Relaxed structures: MnS

In MnS, every S atom was replaced by O, Se or Te. Each began in the structure of MnS, and the atoms and the lattice relaxed within its symmetry.

MnTe (R-3m), spin-polarized, relaxed in PBE:
{"group": "R-3m", "cell": {"a": 4.08, "c": 10.043}, "sites": [["Mn", "3a", 0, 0, 0], ["Te", "3b", 0, 0, 0.5]]}

MnSe (R-3m), held on the lattice of MnS, spin-polarized, relaxed in PBE:
{"group": "R-3m", "cell": {"a": 3.641, "c": 8.828}, "sites": [["Mn", "3a", 0, 0, 0], ["Se", "3b", 0, 0, 0.5]]}
